Crystal record: Li4GeSiSe6 (Cm)

Li4GeSiSe6 was derived from Li4GeSiS6 (Cm; itself made from Li2SiS3 by substitution) by replacing S by Se.

We optimised the atoms and lattice with plane-wave PBE in VASP, keeping the symmetry. We then ran the hybrid HSEsol (VASP) on the result. For comparison we relaxed it with the machine-learned potential PET-OMat-S.

Computing times, on virtual CPUs of a shared server
Method | k-points | One run
PBE (VASP) | 5×5×5 | 3.4 min on 2 CPUs
r2SCAN+rVV10 (VASP) | 5×5×5 | 5.1 min on 2 CPUs
HSEsol (VASP) | 3×3×3 | 7 min on 2 CPUs
PET-OMat-S | n/a | under 1 s on 1 CPU
One run is the wall time to compute the 12-atom cell from scratch, at fixed geometry with those k-points, plus any analysis of its bands, orbitals and charges, which differs between methods.

In PBE, the conduction edge lies off the points of symmetry and was only roughly located, which at times puts the electron mass 10% or more off.

Property | Method and value
Band gap (eV) | PBE gives 1.60, HSEsol gives 2.41
Formation energy (eV/atom) | PBE gives −0.836, PET-OMat-S gives −0.837
Volume per atom (Å³) | PBE gives 24.04, PET-OMat-S gives 24.05
Bulk modulus (GPa) | PET-OMat-S gives 29
Harmonic-mean electron mass (m_e) | PBE gives 0.677

In PBE the gap is indirect; the valence edge is mainly Se p; the conduction edge is mainly Se p and Ge s.

At 0 K, PET-OMat-S finds no imaginary vibration in a supercell of 24 atoms.

The crystal is monoclinic (Cm). Its primitive cell in POSCAR format:
Li4GeSiSe6
1.0
-3.5918 -6.1743 0.0114
-3.5918 6.1743 0.0114
0.0199 0 -6.5048
Li Si Se Ge
4 1 6 1
Direct
0.5108 0.1832 0.0162
0.4865 0.8198 0.5131
0.8198 0.4865 0.5131
0.1832 0.5108 0.0162
0.1654 0.1654 0.496
0.4626 0.1547 0.4039
0.5255 0.8464 0.903
0.8464 0.5255 0.903
0.1547 0.4626 0.4039
0.8539 0.8539 0.3809
0.1556 0.1556 0.8646
0.8356 0.8356 0.9957

Li has 4 Se at 2.54 to 2.66 Å; Si has 4 Se at 2.24 to 2.40 Å; Ge has 4 Se at 2.33 to 2.51 Å.